Co2Ga2Ge (P-3m1)

The starting structure is a calculated one from the Alexandria database (agm005939017).

How was it computed?
The geometry is from r2SCAN (our DFT code, 500 eV cutoff) under symmetry constraints. Values from the hybrid HSE06 (our DFT code) follow a separate relaxation.

Computing times, on virtual CPUs of a shared AMD EPYC server
Method | k-points | One run
r2SCAN (our DFT code) | 11×11×8 | 29 s on 1 CPU
SCAN (VASP) | 11×11×8 | not given
TM (VASP) | 11×11×8 | not given
HSE06 (our DFT code) | 9×9×7 | 32 s on 4 CPUs
HSE12 (our DFT code) | 9×9×7 | 43 s on 4 CPUs
PBEsol+DMFT (w2dynamics) | 16×16×12 | not given
One run is the wall time to compute the 5-atom cell from scratch, at fixed geometry with those k-points, plus any analysis of its bands, orbitals and charges, which differs between methods. DMFT's k-points and times are for primitive cells, which can have fewer atoms, and one run covers its bands and all the iterations of its loop.

The properties listed below are for a state with no moment on Co. The plasma energy is the unscreened one, from the bands' slopes on the Fermi surface, which was sampled on a fine grid of its own, and not on the k-mesh. It is not the plasmon's energy, which is shifted by transitions between bands. Among metals that have been measured, Drude fits to optical data mostly come within 10% of such values for simple and noble metals. They are up to about 40% lower for transition metals and their compounds, and lower still for strongly correlated ones. The mean over directions is a root mean square. The resistivity is only the part that phonons cause in a perfect, ordered crystal, by the Boltzmann equation with harmonic phonons and no thermal expansion. In tests, half of 74 compounds measured 1.1 to 2 times r2SCAN's value, or 1.2 to 2.1 times PBEsol's, in part from their defects. A quarter measured more, carbides often several times as much, and a few about a third less than was computed. The mean over directions is the inverse of the mean conductivity, and is near a polycrystal's value. HSE06 tends to make a metal's bands too wide and its moments too large, so a GGA is often nearer to measurement.

Where are the atoms?
data_Co2Ga2Ge
_symmetry_space_group_name_H-M 'P-3m1'
_symmetry_Int_Tables_number 164
_cell_length_a 3.953
_cell_length_b 3.953
_cell_length_c 4.908
_cell_angle_alpha 90
_cell_angle_beta 90
_cell_angle_gamma 120
loop_
_atom_site_label
_atom_site_fract_x
_atom_site_fract_y
_atom_site_fract_z
Co1 0.3333 0.6667 0.137
Ga1 0.6667 0.3333 0.3665
Ge1 0 0 0

What is known of its stability?
At 0 K, r2SCAN finds no imaginary vibration in a supercell of 240 atoms.

What does the calculation predict?
Formation energy (eV/atom): r2SCAN gives −0.161, HSE06 gives −0.029
Volume per atom (Å³): r2SCAN gives 13.28, HSE06 gives 13.16
Resistivity from phonons at 300 K (mean over directions), in μΩ cm: r2SCAN gives 13.0
Drude plasma energy (mean over directions), in eV: r2SCAN gives 4.76

It has no band gap in r2SCAN, and the states at the Fermi level are mainly Co d. It has none in HSE06 or HSE12 either. LDA in the program VASP disagrees on the formation energy, giving −0.371 eV/atom. PBEsol in our DFT code disagrees on the formation energy, giving −0.321 eV/atom. Dynamical mean-field theory (PBEsol+DMFT in w2dynamics; U = 7.3 eV and J = 0.88 eV on Co d) describes the paramagnet at 600 K. Such results depend on U and J. The paramagnet is a Fermi liquid. It has a mass enhancement of 1.3 and no large unscreened d moment.